Relaxed structures: Sc3Al2N5

Shear strain was applied to Sc3Al2N5 between [110] and [001]. The strain is the decrease of the right angle between them, in hundredths of a radian. Indices refer to the conventional cell of the ordered crystal (I4/mmm). On the cubic axes of the simpler crystal in which Al and Sc aren't told apart, [001] is of the type <100> and [110] is of the type <100>. Only the atoms relaxed in the strained cells.

Sc3Al2N5 (I4/mmm), +1.12% shear strain between [110] and [001], relaxed in PBEsol (VASP):
{"group": "C2/m", "cell": {"a": 4.349, "b": 4.349, "c": 10.988, "beta": 100.77}, "sites": [["Al", "4i", 0.0982, 0, 0.1975], ["N", "2a", 0, 0, 0], ["N", "4i", 0.099, 0.5, 0.198], ["N", "4i", 0.1945, 0, 0.3908], ["Sc", "2b", 0, 0.5, 0], ["Sc", "4i", 0.1976, 0.5, 0.3948]]}

Sc3Al2N5 (I4/mmm), +2.25% shear strain between [110] and [001], relaxed in PBEsol (VASP):
{"group": "C2/m", "cell": {"a": 4.349, "b": 4.349, "c": 10.965, "beta": 100.15}, "sites": [["Al", "4i", 0.0977, 0, 0.1975], ["N", "2a", 0, 0, 0], ["N", "4i", 0.0989, 0.5, 0.198], ["N", "4i", 0.1936, 0, 0.3908], ["Sc", "2b", 0, 0.5, 0], ["Sc", "4i", 0.1977, 0.5, 0.3948]]}

Sc3Al2N5 (I4/mmm), +3.38% shear strain between [110] and [001], relaxed in PBEsol (VASP):
{"group": "C2/m", "cell": {"a": 4.349, "b": 4.349, "c": 10.941, "beta": 99.52}, "sites": [["Al", "4i", 0.0973, 0, 0.1975], ["N", "2a", 0, 0, 0], ["N", "4i", 0.0989, 0.5, 0.198], ["N", "4i", 0.1928, 0, 0.3908], ["Sc", "2b", 0, 0.5, 0], ["Sc", "4i", 0.1978, 0.5, 0.3948]]}
